Relaxed structures: CuCNS

A uniaxial stress strained CuCNS along [11-20]. Positive strain is tensile. The atoms and the rest of the lattice relaxed, so that the only stress is the imposed one.

CuCNS (R3m), -1.6% uniaxial strain along [11-20], relaxed in HSE06 (VASP):
{"group": "Cm", "cell": {"a": 6.793, "b": 3.827, "c": 5.916, "beta": 112.17}, "sites": [["C", "2a", 0.1873, 0, 0.5625], ["Cu", "2a", 0.001, 0, 0.9992], ["N", "2a", 0.1178, 0, 0.3506], ["S", "2a", 0.2861, 0, 0.8647]]}

CuCNS (R3m), -1.6% uniaxial strain along [11-20], relaxed in PBEsol (VASP):
{"group": "Cm", "cell": {"a": 6.571, "b": 3.701, "c": 5.854, "beta": 111.64}, "sites": [["C", "2a", 0.187, 0, 0.5616], ["Cu", "2a", 0.0024, 0, 0.0031], ["N", "2a", 0.1161, 0, 0.3457], ["S", "2a", 0.2867, 0, 0.8665]]}

CuCNS (R3m), -1.6% uniaxial strain along [11-20], relaxed in r2SCAN (VASP):
{"group": "Cm", "cell": {"a": 6.614, "b": 3.725, "c": 5.883, "beta": 111.68}, "sites": [["C", "2a", 0.1868, 0, 0.5616], ["Cu", "2a", 0.0028, 0, 0.0034], ["N", "2a", 0.1165, 0, 0.3476], ["S", "2a", 0.2861, 0, 0.8643]]}

CuCNS (R3m), -0.8% uniaxial strain along [11-20], relaxed in HSE06 (VASP):
{"group": "Cm", "cell": {"a": 6.766, "b": 3.858, "c": 5.916, "beta": 112.23}, "sites": [["C", "2a", 0.1874, 0, 0.5626], ["Cu", "2a", 0.0003, 0, 0.9988], ["N", "2a", 0.1173, 0, 0.3506], ["S", "2a", 0.2873, 0, 0.8649]]}

CuCNS (R3m), -0.8% uniaxial strain along [11-20], relaxed in PBEsol (VASP):
{"group": "Cm", "cell": {"a": 6.543, "b": 3.731, "c": 5.853, "beta": 111.7}, "sites": [["C", "2a", 0.1872, 0, 0.5617], ["Cu", "2a", 0.0016, 0, 0.0028], ["N", "2a", 0.1157, 0, 0.3456], ["S", "2a", 0.2879, 0, 0.8668]]}

CuCNS (R3m), -0.8% uniaxial strain along [11-20], relaxed in r2SCAN (VASP):
{"group": "Cm", "cell": {"a": 6.587, "b": 3.755, "c": 5.882, "beta": 111.75}, "sites": [["C", "2a", 0.187, 0, 0.5617], ["Cu", "2a", 0.002, 0, 0.003], ["N", "2a", 0.1161, 0, 0.3476], ["S", "2a", 0.2872, 0, 0.8646]]}

CuCNS (R3m), +0.8% uniaxial strain along [11-20], relaxed in HSE06 (VASP):
{"group": "Cm", "cell": {"a": 6.731, "b": 3.921, "c": 5.919, "beta": 112.39}, "sites": [["C", "2a", 0.3123, 0.5, 0.4373], ["Cu", "2a", 0.0011, 0, 0.0019], ["N", "2a", 0.3835, 0.5, 0.6494], ["S", "2a", 0.2108, 0.5, 0.1346]]}

CuCNS (R3m), +0.8% uniaxial strain along [11-20], relaxed in PBEsol (VASP):
{"group": "Cm", "cell": {"a": 6.487, "b": 3.791, "c": 5.852, "beta": 111.86}, "sites": [["C", "2a", 0.3126, 0.5, 0.4381], ["Cu", "2a", 0.5, 0.5, 0.9979], ["N", "2a", 0.3853, 0.5, 0.6544], ["S", "2a", 0.2098, 0.5, 0.1326]]}

CuCNS (R3m), +0.8% uniaxial strain along [11-20], relaxed in r2SCAN (VASP):
{"group": "Cm", "cell": {"a": 6.529, "b": 3.816, "c": 5.881, "beta": 111.89}, "sites": [["C", "2a", 0.3126, 0.5, 0.4382], ["Cu", "2a", 0.4999, 0.5, 0.9977], ["N", "2a", 0.3847, 0.5, 0.6525], ["S", "2a", 0.2105, 0.5, 0.1348]]}

CuCNS (R3m), +1.6% uniaxial strain along [11-20], relaxed in HSE06 (VASP):
{"group": "Cm", "cell": {"a": 6.707, "b": 3.952, "c": 5.919, "beta": 112.46}, "sites": [["C", "2a", 0.3123, 0.5, 0.4371], ["Cu", "2a", 0.0017, 0, 0.0023], ["N", "2a", 0.384, 0.5, 0.6494], ["S", "2a", 0.2097, 0.5, 0.1343]]}

CuCNS (R3m), +1.6% uniaxial strain along [11-20], relaxed in PBEsol (VASP):
{"group": "Cm", "cell": {"a": 6.459, "b": 3.821, "c": 5.852, "beta": 111.95}, "sites": [["C", "2a", 0.3126, 0.5, 0.438], ["Cu", "2a", 0.0006, 0, 0.9983], ["N", "2a", 0.3858, 0.5, 0.6545], ["S", "2a", 0.2087, 0.5, 0.1323]]}

CuCNS (R3m), +1.6% uniaxial strain along [11-20], relaxed in r2SCAN (VASP):
{"group": "Cm", "cell": {"a": 6.5, "b": 3.846, "c": 5.882, "beta": 111.99}, "sites": [["C", "2a", 0.1875, 0, 0.5619], ["Cu", "2a", 0.4993, 0.5, 0.0021], ["N", "2a", 0.115, 0, 0.3475], ["S", "2a", 0.2905, 0, 0.8654]]}

CuCNS (R3m), +1.6% uniaxial strain along [11-20], other dimensions held, relaxed in HSE06 (VASP):
{"group": "Cm", "cell": {"a": 6.737, "b": 3.952, "c": 5.916, "beta": 112.31}, "sites": [["C", "2a", 0.1878, 0, 0.5628], ["Cu", "2a", 0.4983, 0.5, 0.9979], ["N", "2a", 0.116, 0, 0.3506], ["S", "2a", 0.2901, 0, 0.8655]]}

CuCNS (R3m), +1.6% uniaxial strain along [11-20], other dimensions held, relaxed in PBEsol (VASP):
{"group": "Cm", "cell": {"a": 6.515, "b": 3.821, "c": 5.852, "beta": 111.78}, "sites": [["C", "2a", 0.1875, 0, 0.5619], ["Cu", "2a", 0.4997, 0.5, 0.0018], ["N", "2a", 0.1142, 0, 0.3457], ["S", "2a", 0.2909, 0, 0.8675]]}

CuCNS (R3m), +1.6% uniaxial strain along [11-20], other dimensions held, relaxed in r2SCAN (VASP):
{"group": "Cm", "cell": {"a": 6.557, "b": 3.846, "c": 5.881, "beta": 111.82}, "sites": [["C", "2a", 0.1875, 0, 0.5619], ["Cu", "2a", 0.4997, 0.5, 0.0021], ["N", "2a", 0.1149, 0, 0.3476], ["S", "2a", 0.2902, 0, 0.8653]]}
